Computed properties of SrScS2 (Imma)

This crystal was built from CaScS2 (R-3m) by replacing Ca by Sr, then rearranging the Sr and Sc atoms into a pattern of space group C2/m.

The geometry is from r2SCAN (our DFT code, 500 eV cutoff) under symmetry constraints. Single-point runs followed with the hybrid HSE06 (our DFT code). Values from PBEsol (our DFT code) and the machine-learned potential PET-OMat-S follow a separate relaxation.

Computing times, on virtual CPUs of a shared AMD EPYC server
Method | k-points | One run
r2SCAN (our DFT code) | 6×6×6 | 2.6 min on 1 CPU
r2SCAN (VASP) | 6×6×6 | not given
PBEsol (our DFT code) | 6×6×6 | 90 s on 1 CPU
MVS (VASP) | 6×6×6 | not given
MS2 (VASP) | 6×6×6 | not given
HSE06 (our DFT code) | 6×6×6 | 2.1 min on 12 CPUs
HISS (our DFT code) | 6×6×6 | 3.5 min on 12 CPUs
PET-OMat-S | n/a | under 1 s on 1 CPU
One run is the wall time to compute the 16-atom cell from scratch, at fixed geometry with those k-points, plus any analysis of its bands, orbitals and charges, which differs between methods.

The formation energy's elemental references include the S8 molecule. HSE06 tends to make a metal's bands too wide and its moments too large, so a GGA is often nearer to measurement. The density of states is a broadened average over interpolated bands, and can be 20% or more from the value at the Fermi level itself.

Orthorhombic, Imma (No. 74), with a = 7.888 Å, b = 11.229 Å, c = 7.993 Å
S 4e (0, 1/4, 0.022), 4e (0, 1/4, 0.474), 8g (1/4, 0.0126, 1/4)
Sr 4d (1/4, 1/4, 3/4), 4b (0, 0, 1/2)
Sc 4a (0, 0, 0), 4c (1/4, 1/4, 1/4)

Property | r2SCAN | HSE06 | PBEsol | PET-OMat-S
Formation energy (eV/atom) | −2.161 | n/a | −1.974 | −1.868
Volume per atom (Å³) | 22.12 | n/a | 21.26 | 22.28
Bulk modulus (GPa) | n/a | n/a | 76 | 67
Density of states within 0.4 eV of E_F (states/eV per atom) | 0.43 | 0.33 | 0.41 | n/a
Shear modulus (GPa) | n/a | n/a | 48 | 42
Debye temperature from elasticity (K) | n/a | n/a | 421 | 398

It has no band gap in r2SCAN, and the states at the Fermi level are mainly Sc d. It has none in HSE06 or HISS either.

At 0 K, PBEsol finds no imaginary vibration at the zone centre, though PET-OMat-S finds a vibration that is very soft or unstable. In r2SCAN another ordering, of space group R-3m, lies 75 meV/atom lower.